Relaxed structures: SmCuO2

In SmCuO2, every Cu atom was replaced by Li, Na, Ag or Au. Each began in the structure of SmCuO2, and the atoms and the lattice relaxed within its symmetry.

SmCuO2 (R-3m), spin-polarized, relaxed in PBEsol (VASP):
{"group": "R-3m", "cell": {"a": 3.638, "c": 16.813}, "sites": [["Cu", "3b", 0, 0, 0.5], ["O", "6c", 0, 0, 0.3936], ["Sm", "3a", 0, 0, 0]]}

SmNaO2 (R-3m), spin-polarized, unstable to distortion according to a learned potential, relaxed in PBEsol (VASP):
{"group": "R-3m", "cell": {"a": 3.567, "c": 19.371}, "sites": [["Na", "3b", 0, 0, 0.5], ["O", "6c", 0, 0, 0.3897], ["Sm", "3a", 0, 0, 0]]}

SmAgO2 (R-3m), spin-polarized, relaxed in PBEsol (VASP):
{"group": "R-3m", "cell": {"a": 3.61, "c": 18.193}, "sites": [["Ag", "3b", 0, 0, 0.5], ["O", "6c", 0, 0, 0.3891], ["Sm", "3a", 0, 0, 0]]}

SmNaO2 (R-3m), held on the lattice of SmCuO2, spin-polarized, relaxed in PBEsol (VASP):
{"group": "R-3m", "cell": {"a": 3.638, "c": 16.813}, "sites": [["Na", "3b", 0, 0, 0.5], ["O", "6c", 0, 0, 0.3842], ["Sm", "3a", 0, 0, 0]]}
